Relaxed structures: W3MoS6Se2

In W3MoS6Se2, one S atom in 12 (site 5 of 6) was replaced by P or Br. All runs used one cell of 24 atoms, in which the atoms and the lattice relaxed.

W3MoS6Se2 (Pm), relaxed in PBE+D3(BJ) (VASP):
{"group": "Pm", "cell": {"a": 5.518, "b": 3.188, "c": 12.395, "beta": 98.57}, "sites": [["Mo", "1a", 0.9984, 0, 0.0001], ["S", "1a", 0.2893, 0, 0.8727], ["S", "1a", 0.3766, 0, 0.1263], ["S", "1a", 0.7909, 0, 0.3701], ["S", "1a", 0.8767, 0, 0.6265], ["S", "1b", 0.7911, 0.5, 0.8725], ["S", "1b", 0.874, 0.5, 0.1269], ["Se", "1b", 0.2859, 0.5, 0.3588], ["Se", "1b", 0.3794, 0.5, 0.6379], ["W", "1a", 0.5052, 0, 0.4984], ["W", "1b", 0.5005, 0.5, 0.9992], ["W", "1b", 0.9947, 0.5, 0.4984]]}

P substituting for S (site 5 of 6) in W3MoS6Se2 (Pm), 1 in 12, relaxed in PBE+D3(BJ) (VASP):
24
Lattice="-5.5422 3.1998 0.0091 -5.5422 -3.1998 0.0091 3.6748 0 11.9915" pbc="T T T"
S -6.476 -1.6 1.516
S -9.228 0.014 1.516
S -3.686 -0.014 1.507
S -6.492 1.6 1.518
Se -4.63 -1.6 4.321
Se -4.628 1.6 4.318
S -7.391 -0.002 4.464
S -1.849 0.002 4.455
W -0.957 -1.6 6.02
W -9.208 0.001 6.034
W -3.666 -0.001 6.025
W -0.958 1.6 6.025
S -7.39 0.006 7.592
S -1.848 -0.006 7.583
Se -4.611 -1.6 7.727
Se -4.623 1.6 7.721
P -2.797 -1.6 10.388
S -5.578 -0.005 10.428
S -0.036 0.005 10.419
S -2.793 1.6 10.419
W -4.638 -1.6 11.962
Mo -1.881 -0.001 11.963
Mo 3.661 0.001 11.954
W -4.641 1.6 11.952

Br substituting for S (site 5 of 6) in W3MoS6Se2 (Pm), 1 in 12, relaxed in PBE+D3(BJ) (VASP):
24
Lattice="-5.5299 3.1999 -0.0222 -5.5299 -3.1999 -0.0222 3.7372 0 12.374" pbc="T T T"
Mo -5.499 0.053 0.034
W -8.261 1.6 0.006
W -2.76 1.6 0.031
Mo -5.499 3.147 0.034
S -6.423 -1.6 1.522
S -9.188 -0.014 1.562
S -3.658 0.014 1.585
S -6.432 1.6 1.595
Se -4.605 -1.6 4.411
Se -4.603 1.6 4.412
S -7.364 0.001 4.538
S -1.834 -0.001 4.56
W -0.949 -1.6 6.133
W -9.187 -0.001 6.103
W -3.658 0.001 6.125
W -0.954 1.6 6.131
S -7.374 -0.003 7.673
S -1.844 0.003 7.696
Se -4.628 -1.6 7.824
Se -4.617 1.6 7.835
Br -2.692 -1.6 10.527
S -5.451 -0.004 10.832
S -2.691 1.6 10.822
S 0.079 0.004 10.854
